Relaxed structures: CoSi2

Films of CoSi2 were cut with (110), (111) or (311) faces. Each has the bulk's composition, and bare surfaces. The in-plane lattice was held at the bulk's, and all atoms relaxed.

The (311) surface of CoSi2 (Fm-3m), 9.6 Å film, relaxed in PBEsol (Quantum ESPRESSO):
18
Lattice="3.7565 0 0 -1.8782 6.2294 0 0 0 21.8108" pbc="T T F"
Si 0 5.594 6.623
Co 0 3.352 6.91
Si 0 1.066 7.252
Si 1.878 2.816 8.054
Co 1.878 0.531 8.543
Si 0 4.474 8.883
Si 0 0.007 9.722
Co 1.878 3.949 10.082
Si 1.878 1.703 10.497
Si 0 3.393 11.314
Co 0 1.148 11.729
Si 1.878 5.09 12.089
Si 1.878 0.623 12.928
Co 0 4.566 13.268
Si 0 2.281 13.757
Si 1.878 4.031 14.559
Co 1.878 1.745 14.901
Si 0 5.732 15.188
